Tetragonal Mg6Cd2CN from first principles

This crystal was derived from Mn6Zn2CN (P4/mmm) by replacing Zn by Hg, then replacing Hg by Cd, then replacing Mn by Mg.

VASP relaxed the cell in PBE, with PBE PAW potentials (C, N, Mg, Cd), a 520 eV cutoff, Gaussian smearing of 0.1 eV. A copy was also relaxed with the machine-learned potential SevenNet-0.

Computing times, on virtual CPUs of a shared server
Method | k-points | One run
PBE (VASP) | 7×7×3 | 75 s on 1 CPU
SevenNet-0 | n/a | under 1 s on 1 CPU
One run is the wall time to compute the 10-atom cell from scratch, at fixed geometry with those k-points, plus any analysis of its bands, orbitals and charges, which differs between methods.

The density of states is a broadened average over interpolated bands, and can be 20% or more from the value at the Fermi level itself. The formation energy's elemental references include diamond-cubic C.

The crystal is tetragonal (P4/mmm). Its primitive cell in extended XYZ format, in Å:
10
Lattice="4.4104 0 0 0 4.4104 0 0 0 8.8851" pbc="T T T"
C 0 0 4.443
N 0 0 0
Mg 0 0 2.188
Mg 0 0 6.697
Mg 0 2.205 0
Mg 0 2.205 4.443
Mg 2.205 0 0
Mg 2.205 0 4.443
Cd 2.205 2.205 2.167
Cd 2.205 2.205 6.718

At 0 K, SevenNet-0 finds no imaginary vibration in a supercell of 40 atoms.

Property | PBE | SevenNet-0
Formation energy (eV/atom) | −0.107 | −0.103
Volume per atom (Å³) | 17.28 | 17.51
Bulk modulus (GPa) | n/a | 67
Density of states at E_F (states/eV per atom) | 0.32 | n/a

It has no band gap in PBE.